Relaxed structures from a DFT study of Zr on Ta's site in Ta3N5 (Cmcm)

They can include metastable forms and reference structures, such as a clean host or a free molecule. Learned potentials proposed many of the starting structures, and made any amorphous part.

A periodic cell (N50Ta29Zr, net moment 1 μB), relaxed in HSE06:
80
Lattice="0 -10.2616 0 0 0 10.2984 -9.6807 -5.1308 0" pbc="T T T"
Ta -7.716 -11.647 0.619
Ta -3.851 -11.625 0.627
N -0.004 -7.212 0.646
Ta -9.679 -6.505 0.605
Ta -5.826 -6.496 0.62
Ta -1.964 -6.514 0.622
N -5.794 -12.236 0.735
N -3.891 -7.11 0.734
N -7.74 -7.132 0.764
N -1.943 -2.003 0.763
N -7.754 -9.8 1.206
N -3.872 -9.766 1.223
N -1.934 -4.668 1.212
N -5.818 -4.635 1.219
N -9.674 -15.262 1.858
N -7.686 -12.559 2.571
Ta -7.782 -8.271 2.566
Ta -3.901 -8.216 2.574
Zr -0.01 -8.177 2.572
N -5.804 -7.54 2.571
N -2.007 -7.425 2.572
Ta -5.803 -3.086 2.571
Ta -1.922 -3.138 2.58
N -0.008 -2.608 2.575
N -3.886 -2.405 2.572
N -0.011 -10.14 3.312
N -7.746 -9.8 3.933
N -3.865 -9.767 3.926
N -1.93 -4.668 3.938
N -5.818 -4.636 3.927
N -5.795 -12.238 4.407
N -7.738 -7.135 4.376
N -3.892 -7.109 4.408
N -1.949 -2.008 4.385
Ta -7.718 -11.644 4.53
Ta -3.855 -11.625 4.524
N -0.003 -7.21 4.499
Ta -5.829 -6.496 4.526
Ta -1.966 -6.513 4.529
Ta 0 -1.385 4.547
Ta -7.751 -8.885 5.748
Ta -3.897 -8.884 5.754
Ta -5.779 -3.755 5.752
Ta -1.93 -3.751 5.763
N -7.711 -13.424 5.947
Ta 0.001 -8.75 5.947
N -9.675 -8.284 5.926
N -5.82 -8.28 5.925
N -1.959 -8.29 5.946
N -3.856 -3.147 5.923
N -0.002 -0.41 6.292
N -7.712 -10.734 6.369
N -3.865 -10.731 6.361
N -5.804 -5.602 6.36
N -1.973 -5.603 6.371
N -9.677 -12.927 7.721
N -5.761 -12.911 7.724
Ta -7.609 -12.219 7.722
Ta -3.815 -12.243 7.725
N -7.752 -7.79 7.724
N -3.904 -7.789 7.724
Ta -9.659 -7.104 7.728
Ta -5.83 -7.115 7.723
Ta -2.045 -7.086 7.726
N -1.913 -2.668 7.721
N -7.703 -10.732 9.068
N -3.855 -10.732 9.084
N -5.803 -5.601 9.08
N -1.975 -5.603 9.072
N -9.663 -5.542 9.141
N -7.713 -13.421 9.5
Ta -0.002 -8.753 9.489
N -9.679 -8.286 9.518
N -5.82 -8.279 9.524
N -1.96 -8.292 9.501
N -3.855 -3.146 9.525
Ta -7.755 -8.885 9.682
Ta -3.901 -8.885 9.692
Ta -5.783 -3.754 9.688
Ta -1.932 -3.751 9.696

A periodic cell (N50Ta29Zr, charge -1), relaxed in HSE06:
80
Lattice="0 -10.2616 0 0 0 10.2984 -9.6807 -5.1308 0" pbc="T T T"
Ta -7.743 -11.637 0.621
Ta -3.864 -11.628 0.613
Ta -9.678 -6.516 0.597
Ta -5.81 -6.497 0.614
Ta -1.933 -6.508 0.626
N -5.794 -12.246 0.744
N -3.889 -7.114 0.739
N 0 -7.073 0.694
N -7.744 -7.118 0.758
N -1.938 -1.982 0.76
N -7.74 -9.782 1.217
N -3.868 -9.775 1.218
N -0.001 -9.816 1.155
N -5.818 -4.644 1.219
N -1.95 -4.648 1.215
N -7.686 -12.605 2.574
Ta -7.758 -8.254 2.571
Ta -3.891 -8.231 2.571
Zr -0.007 -8.239 2.572
N -5.815 -7.546 2.571
N -2.002 -7.47 2.57
Ta -5.807 -3.1 2.572
Ta -1.943 -3.122 2.57
N -0.002 -2.461 2.571
N -3.869 -2.419 2.571
N -7.731 -9.781 3.931
N -3.863 -9.774 3.927
N -5.813 -4.644 3.929
N -1.947 -4.648 3.93
N -9.675 -14.948 3.992
N -5.794 -12.245 4.4
N -7.744 -7.116 4.381
N -3.889 -7.116 4.402
N -0.003 -7.074 4.449
N -1.938 -1.984 4.383
Ta -7.744 -11.639 4.524
Ta -3.866 -11.627 4.535
Ta -5.812 -6.497 4.532
Ta -1.936 -6.503 4.528
Ta -9.679 -6.52 4.553
Ta -7.738 -8.901 5.764
Ta -3.872 -8.885 5.763
Ta 0 -8.909 5.766
Ta -5.806 -3.757 5.763
Ta -1.939 -3.768 5.765
N -7.737 -13.42 5.919
N -9.676 -8.307 5.916
N -5.807 -8.284 5.919
N -1.936 -8.29 5.923
N -3.866 -3.151 5.918
N -7.726 -10.74 6.373
N -3.87 -10.741 6.365
N -5.809 -5.611 6.365
N -1.954 -5.609 6.371
N -0.001 -0.5 6.39
N -5.798 -12.957 7.722
N -9.674 -12.931 7.725
Ta -7.73 -12.272 7.722
Ta -3.856 -12.274 7.724
N -7.736 -7.832 7.724
N -3.872 -7.826 7.724
Ta -9.667 -7.162 7.723
Ta -5.797 -7.144 7.723
Ta -1.921 -7.141 7.726
N -1.934 -2.701 7.721
N -7.716 -10.742 9.072
N -3.866 -10.741 9.077
N -9.675 -5.631 9.053
N -5.803 -5.611 9.077
N -1.951 -5.609 9.069
N -7.737 -13.423 9.525
N -9.679 -8.31 9.528
N -5.808 -8.285 9.527
N -1.936 -8.289 9.526
N -3.867 -3.151 9.528
Ta -7.742 -8.898 9.677
Ta -3.875 -8.885 9.677
Ta 0 -8.908 9.672
Ta -5.809 -3.756 9.679
Ta -1.942 -3.771 9.676

A periodic cell (N50Ta29Zr, charge +3), relaxed in DD-RSH-CAM:
80
Lattice="0 -10.2616 0 0 0 10.2984 -9.6807 -5.1308 0" pbc="T T T"
Ta -9.675 -6.763 0.548
Ta -7.697 -11.65 0.609
Ta -3.865 -11.618 0.632
N -0.002 -7.234 0.611
Ta -5.807 -6.491 0.625
Ta -1.976 -6.518 0.615
N -5.794 -12.237 0.737
N -3.885 -7.115 0.737
N -7.73 -7.107 0.8
N -1.949 -1.981 0.793
N -7.741 -9.798 1.196
N -3.864 -9.764 1.222
N -1.941 -4.665 1.195
N -5.819 -4.634 1.218
N -0.006 -10.153 1.96
N -7.693 -12.551 2.574
Ta -7.731 -8.297 2.571
Ta -3.9 -8.222 2.574
Zr -0.002 -8.088 2.573
N -5.793 -7.557 2.573
N -1.992 -7.398 2.574
Ta -1.963 -3.167 2.57
Ta -5.795 -3.093 2.573
N -0.002 -2.609 2.571
N -3.889 -2.429 2.572
N -0.002 -10.159 3.18
N -3.855 -9.765 3.926
N -5.819 -4.633 3.93
N -7.732 -9.797 3.95
N -1.94 -4.664 3.951
N -7.731 -7.11 4.346
N -5.795 -12.239 4.407
N -3.887 -7.116 4.408
N -1.949 -1.983 4.351
Ta -7.699 -11.648 4.541
Ta -3.865 -11.619 4.518
N -0.003 -7.233 4.535
Ta -5.81 -6.489 4.525
Ta -1.978 -6.516 4.533
Ta -9.677 -6.76 4.598
Ta -7.71 -8.915 5.77
Ta -3.906 -8.885 5.752
Ta -5.776 -3.755 5.754
Ta -1.976 -3.779 5.77
N -9.677 -8.26 5.907
N -5.832 -8.273 5.928
N -3.847 -3.144 5.925
N -7.705 -13.417 5.961
Ta -0.004 -8.7 5.998
N -1.971 -8.287 5.962
N -9.678 -5.535 6.182
N -7.693 -10.729 6.381
N -3.867 -10.729 6.351
N -5.809 -5.599 6.355
N -2.005 -5.598 6.378
N -5.734 -12.895 7.723
Ta -7.56 -12.221 7.725
Ta -3.804 -12.211 7.724
N -7.802 -7.751 7.723
N -3.938 -7.774 7.725
N 0.001 -7.748 7.723
Ta -5.854 -7.087 7.723
Ta -2.105 -7.085 7.723
Ta -9.667 -6.989 7.722
N -1.872 -2.621 7.723
N -7.678 -10.727 9.065
N -3.857 -10.729 9.092
N -5.806 -5.598 9.09
N -2.003 -5.597 9.066
N -9.679 -5.536 9.258
Ta -0.006 -8.701 9.446
N -7.707 -13.419 9.486
N -9.678 -8.26 9.536
N -5.832 -8.273 9.52
N -1.971 -8.288 9.486
N -3.849 -3.145 9.522
Ta -7.71 -8.912 9.673
Ta -3.908 -8.885 9.691
Ta -5.778 -3.755 9.69
Ta -1.979 -3.778 9.671

A periodic cell (N50Ta29Zr, charge +2, net moment 1 μB), relaxed in DD-RSH-CAM:
80
Lattice="0 -10.2616 0 0 0 10.2984 -9.6807 -5.1308 0" pbc="T T T"
Ta -7.702 -11.657 0.616
Ta -3.854 -11.626 0.63
N -0.003 -7.24 0.622
Ta -9.673 -6.647 0.589
Ta -5.816 -6.493 0.623
Ta -1.972 -6.523 0.62
N -5.79 -12.24 0.736
N -3.89 -7.113 0.734
N -7.735 -7.132 0.786
N -1.941 -2.004 0.78
N -7.753 -9.807 1.202
N -3.867 -9.769 1.219
N -1.931 -4.673 1.202
N -5.818 -4.636 1.22
N -0.007 -10.153 1.907
N -7.684 -12.559 2.574
Ta -7.747 -8.3 2.571
Ta -3.897 -8.225 2.572
Zr -0.002 -8.145 2.574
N -5.798 -7.555 2.571
N -1.998 -7.413 2.573
Ta -1.945 -3.167 2.572
Ta -5.796 -3.096 2.576
N -0.001 -2.614 2.569
N -3.883 -2.422 2.573
N 0.001 -10.167 3.219
N -7.746 -9.805 3.943
N -3.858 -9.767 3.927
N -1.927 -4.672 3.945
N -5.816 -4.638 3.933
N -5.79 -12.238 4.41
N -7.738 -7.135 4.359
N -3.891 -7.114 4.41
N -1.942 -2.003 4.363
Ta -7.703 -11.652 4.537
Ta -3.856 -11.623 4.522
N -0.002 -7.242 4.527
Ta -5.82 -6.497 4.526
Ta -1.973 -6.522 4.529
Ta -9.677 -6.632 4.553
Ta -7.737 -8.898 5.76
Ta -3.908 -8.888 5.752
Ta -5.775 -3.755 5.755
Ta -1.949 -3.762 5.76
N -5.834 -8.278 5.93
N -9.677 -8.234 5.914
N -3.845 -3.145 5.927
N -7.703 -13.417 5.963
Ta -0.004 -8.7 5.99
N -1.975 -8.286 5.963
N -9.68 -5.524 6.201
N -7.704 -10.727 6.374
N -3.863 -10.732 6.356
N -5.814 -5.6 6.355
N -1.989 -5.595 6.37
N -5.739 -12.894 7.726
Ta -7.568 -12.209 7.727
Ta -3.804 -12.223 7.725
N -7.794 -7.764 7.722
N -3.935 -7.772 7.724
N 0 -7.75 7.725
Ta -5.854 -7.098 7.721
Ta -2.098 -7.074 7.723
Ta -9.668 -7.032 7.721
N -1.882 -2.632 7.723
N -7.689 -10.725 9.073
N -3.854 -10.731 9.091
N -5.811 -5.603 9.086
N -1.99 -5.595 9.071
N -9.679 -5.525 9.242
N -7.704 -13.419 9.486
Ta -0.006 -8.703 9.457
N -5.834 -8.276 9.518
N -1.974 -8.287 9.485
N -9.679 -8.237 9.529
N -3.848 -3.149 9.521
Ta -7.736 -8.896 9.685
Ta -3.909 -8.886 9.691
Ta -5.778 -3.761 9.691
Ta -1.956 -3.764 9.683

A periodic cell (N50Ta29Zr, charge +1), relaxed in DD-RSH-CAM:
80
Lattice="0 -10.2616 0 0 0 10.2984 -9.6807 -5.1308 0" pbc="T T T"
Ta -7.703 -11.655 0.618
Ta -3.847 -11.628 0.631
N -0.004 -7.242 0.632
Ta -9.676 -6.545 0.63
Ta -5.827 -6.497 0.624
Ta -1.973 -6.523 0.622
N -5.791 -12.239 0.736
N -3.893 -7.112 0.733
N -7.739 -7.146 0.778
N -1.942 -2.018 0.772
N -7.757 -9.81 1.207
N -3.867 -9.769 1.221
N -1.926 -4.678 1.206
N -5.819 -4.638 1.219
N -0.01 -10.149 1.853
N -7.69 -12.563 2.572
Ta -7.762 -8.293 2.574
Ta -3.897 -8.225 2.573
Zr -0.008 -8.18 2.572
N -5.798 -7.552 2.573
N -2 -7.423 2.572
Ta -1.935 -3.159 2.573
Ta -5.8 -3.094 2.573
N -0.004 -2.632 2.571
N -3.889 -2.415 2.572
N -0.002 -10.169 3.263
N -7.747 -9.81 3.94
N -3.859 -9.769 3.927
N -1.93 -4.677 3.938
N -5.817 -4.639 3.93
N -5.793 -12.24 4.408
N -7.739 -7.147 4.368
N -3.893 -7.113 4.411
N -1.943 -2.017 4.37
Ta -7.707 -11.653 4.533
Ta -3.848 -11.627 4.521
N -0.004 -7.248 4.517
Ta -9.677 -6.529 4.511
Ta -5.83 -6.497 4.525
Ta -1.975 -6.519 4.529
Ta -7.751 -8.884 5.755
Ta -3.905 -8.887 5.752
Ta -5.774 -3.756 5.755
Ta -1.932 -3.75 5.755
N -5.829 -8.279 5.931
N -9.677 -8.247 5.935
N -3.846 -3.147 5.926
N -7.704 -13.422 5.963
Ta 0 -8.706 5.985
N -1.969 -8.289 5.967
N -9.68 -5.526 6.22
N -7.71 -10.729 6.368
N -3.864 -10.732 6.357
N -5.811 -5.602 6.359
N -1.975 -5.598 6.366
N -9.677 -12.883 7.725
N -5.744 -12.899 7.724
Ta -7.576 -12.201 7.726
Ta -3.806 -12.23 7.725
N -7.778 -7.77 7.722
N -3.925 -7.776 7.725
Ta -9.664 -7.065 7.72
Ta -5.844 -7.105 7.723
Ta -2.084 -7.069 7.726
N -1.892 -2.64 7.722
N -7.692 -10.727 9.075
N -3.854 -10.731 9.088
N -5.809 -5.602 9.086
N -1.986 -5.596 9.075
N 0.001 -0.394 9.226
N -7.706 -13.421 9.487
Ta -0.003 -8.708 9.465
N -5.83 -8.279 9.518
N -1.969 -8.289 9.485
N -9.678 -8.25 9.508
N -3.848 -3.147 9.522
Ta -7.751 -8.885 9.693
Ta -3.909 -8.886 9.691
Ta -5.776 -3.757 9.689
Ta -1.936 -3.751 9.69

A periodic cell (N50Ta29Zr, net moment 1 μB), relaxed in DD-RSH-CAM:
80
Lattice="0 -10.2616 0 0 0 10.2984 -9.6807 -5.1308 0" pbc="T T T"
Ta -7.715 -11.649 0.62
Ta -3.85 -11.625 0.629
N -0.004 -7.216 0.647
Ta -9.68 -6.507 0.608
Ta -5.826 -6.496 0.621
Ta -1.964 -6.516 0.624
N -5.793 -12.237 0.736
N -3.892 -7.111 0.735
N -7.74 -7.134 0.766
N -1.943 -2.005 0.765
N -7.755 -9.802 1.206
N -3.872 -9.767 1.223
N -1.934 -4.67 1.212
N -5.818 -4.636 1.219
N -9.674 -15.261 1.858
N -7.687 -12.562 2.571
Ta -7.782 -8.275 2.566
Ta -3.901 -8.219 2.574
Zr -0.011 -8.179 2.572
N -5.805 -7.542 2.571
N -2.006 -7.427 2.572
Ta -5.803 -3.088 2.571
Ta -1.923 -3.142 2.58
N -0.008 -2.613 2.575
N -3.887 -2.407 2.572
N -0.011 -10.14 3.311
N -7.746 -9.802 3.934
N -3.865 -9.767 3.926
N -1.929 -4.67 3.939
N -5.817 -4.638 3.927
N -5.795 -12.24 4.406
N -7.739 -7.136 4.374
N -3.892 -7.11 4.407
N -1.948 -2.01 4.383
Ta -7.718 -11.645 4.529
Ta -3.854 -11.625 4.522
N -0.003 -7.214 4.498
Ta -5.829 -6.497 4.525
Ta -1.966 -6.514 4.528
Ta 0 -1.385 4.545
Ta -7.751 -8.885 5.749
Ta -3.898 -8.883 5.755
Ta -5.779 -3.755 5.753
Ta -1.93 -3.751 5.764
N -7.71 -13.423 5.949
N -9.674 -8.281 5.927
N -5.821 -8.279 5.926
N -1.96 -8.289 5.948
N -3.855 -3.146 5.924
Ta -9.68 -13.878 5.951
N -0.002 -0.409 6.29
N -7.712 -10.733 6.367
N -3.865 -10.73 6.36
N -5.805 -5.601 6.359
N -1.974 -5.602 6.37
N -9.677 -12.923 7.721
N -5.759 -12.909 7.724
Ta -7.606 -12.216 7.721
Ta -3.814 -12.24 7.725
N -7.753 -7.787 7.724
N -3.905 -7.787 7.724
Ta -9.659 -7.1 7.728
Ta -5.829 -7.112 7.723
Ta -2.047 -7.083 7.725
N -1.912 -2.665 7.721
N -7.703 -10.731 9.068
N -3.855 -10.731 9.085
N -5.803 -5.6 9.081
N -1.975 -5.601 9.072
N -9.663 -5.541 9.146
N -7.713 -13.42 9.498
Ta -0.003 -8.75 9.484
N -9.679 -8.284 9.517
N -5.821 -8.278 9.522
N -1.961 -8.291 9.499
N -3.855 -3.145 9.524
Ta -7.756 -8.885 9.68
Ta -3.902 -8.884 9.691
Ta -5.783 -3.754 9.687
Ta -1.933 -3.75 9.696

A periodic cell (N50Ta29Zr, charge -1), relaxed in DD-RSH-CAM:
80
Lattice="0 -10.2616 0 0 0 10.2984 -9.6807 -5.1308 0" pbc="T T T"
Ta -7.743 -11.638 0.622
Ta -3.864 -11.628 0.614
Ta -9.678 -6.517 0.598
Ta -5.81 -6.498 0.616
Ta -1.932 -6.508 0.627
N -5.794 -12.247 0.745
N -3.889 -7.114 0.74
N 0 -7.074 0.695
N -7.744 -7.119 0.759
N -1.938 -1.982 0.762
N -7.74 -9.783 1.217
N -3.868 -9.775 1.218
N -0.001 -9.817 1.155
N -5.818 -4.645 1.218
N -1.95 -4.649 1.215
N -7.686 -12.607 2.574
Ta -7.759 -8.256 2.571
Ta -3.891 -8.234 2.571
Zr -0.008 -8.241 2.572
N -5.815 -7.549 2.571
N -2.003 -7.472 2.57
Ta -5.807 -3.102 2.571
Ta -1.943 -3.124 2.57
N -0.002 -2.463 2.571
N -3.87 -2.422 2.571
N -7.731 -9.782 3.931
N -3.863 -9.775 3.928
N -5.812 -4.645 3.929
N -1.946 -4.649 3.93
N -9.674 -14.949 3.993
N -5.794 -12.246 4.399
N -7.744 -7.117 4.38
N -3.889 -7.117 4.401
N -0.003 -7.075 4.448
N -1.938 -1.985 4.381
Ta -7.744 -11.639 4.522
Ta -3.866 -11.627 4.534
Ta -5.812 -6.498 4.531
Ta -1.935 -6.503 4.527
Ta -9.679 -6.52 4.552
Ta -7.738 -8.901 5.765
Ta -3.872 -8.885 5.764
Ta 0 -8.909 5.767
Ta -5.806 -3.756 5.764
Ta -1.94 -3.768 5.766
N -7.737 -13.419 5.92
N -9.676 -8.306 5.918
N -5.807 -8.283 5.921
N -1.936 -8.289 5.924
N -3.866 -3.15 5.919
N -7.726 -10.739 6.372
N -3.871 -10.74 6.365
N -5.809 -5.61 6.365
N -1.954 -5.609 6.371
N -0.001 -0.499 6.389
N -5.797 -12.955 7.722
N -9.674 -12.929 7.725
Ta -7.729 -12.27 7.722
Ta -3.856 -12.271 7.724
N -7.736 -7.829 7.724
N -3.871 -7.824 7.724
Ta -9.667 -7.16 7.723
Ta -5.796 -7.141 7.723
Ta -1.92 -7.139 7.726
N -1.934 -2.699 7.721
N -7.716 -10.741 9.072
N -3.866 -10.74 9.077
N -9.675 -5.631 9.053
N -5.803 -5.61 9.077
N -1.951 -5.609 9.069
N -7.737 -13.422 9.524
N -9.679 -8.309 9.526
N -5.808 -8.284 9.526
N -1.936 -8.288 9.525
N -3.867 -3.15 9.527
Ta -7.742 -8.898 9.675
Ta -3.876 -8.884 9.676
Ta 0 -8.908 9.671
Ta -5.809 -3.756 9.678
Ta -1.943 -3.771 9.675
